Relaxed structures: HfGeO4

Films of HfGeO4 with (001) faces were cut to different thicknesses. Each has the bulk's composition, and bare surfaces. The in-plane lattice was held at the bulk's, and all atoms relaxed.

HfGeO4 (I41/a), relaxed in PBE (GPAW):
{"group": "I4_1/a", "origin": 2, "cell": {"a": 4.91, "c": 10.621}, "sites": [["Ge", "4b", 0, 0.25, 0.625], ["Hf", "4a", 0, 0.25, 0.125], ["O", "16f", 0.1748, 0.0194, 0.2923]]}

The (001) surface of HfGeO4 (I41/a), 5.3 Å film, relaxed in PBE (GPAW):
12
Lattice="4.9097 0 0 0 4.9097 0 0 0 17.385" pbc="T T F"
O 3.515 1.29 6.484
O 1.395 3.619 6.484
Ge 2.455 0 7.183
Hf 0 2.455 7.487
O 1.159 0.875 8.123
O 3.751 4.034 8.123
O 3.751 1.58 9.262
O 1.159 3.33 9.262
Hf 0 0 9.898
Ge 2.455 2.455 10.202
O 1.395 1.165 10.901
O 3.515 3.745 10.901

The (001) surface of HfGeO4 (I41/a), 7.9 Å film, relaxed in PBE (GPAW):
18
Lattice="4.9097 0 0 0 4.9097 0 0 0 20.0331" pbc="T T F"
O 3.526 1.266 6.454
O 1.384 3.643 6.454
Ge 2.455 0 7.177
Hf 0 2.455 7.447
O 1.194 0.902 8.146
O 3.715 4.008 8.146
O 3.816 1.595 9.198
O 1.093 3.314 9.198
Hf 0 0 10.017
Ge 2.455 2.455 10.017
O 1.595 1.093 10.835
O 3.314 3.816 10.835
O 4.008 1.194 11.887
O 0.902 3.715 11.887
Hf 2.455 0 12.586
Ge 0 2.455 12.856
O 1.266 1.384 13.579
O 3.643 3.526 13.579

The (001) surface of HfGeO4 (I41/a), 10.6 Å film, relaxed in PBE (GPAW):
24
Lattice="4.9097 0 0 0 4.9097 0 0 0 22.6812" pbc="T T F"
O 3.528 1.262 6.446
O 1.381 3.648 6.446
Ge 2.455 0 7.173
Hf 0 2.455 7.438
O 1.199 0.905 8.147
O 3.711 4.005 8.147
O 3.813 1.596 9.179
O 1.096 3.314 9.179
Hf 0 0 10.01
Ge 2.455 2.455 9.997
O 1.598 1.12 10.863
O 3.312 3.79 10.863
O 4.053 1.12 11.819
O 0.857 3.79 11.819
Hf 2.455 0 12.671
Ge 0 2.455 12.685
O 1.358 1.596 13.502
O 3.551 3.314 13.502
O 3.653 0.905 14.534
O 1.256 4.005 14.534
Hf 2.455 2.455 15.243
Ge 0 0 15.508
O 1.073 1.262 16.236
O 3.836 3.648 16.236
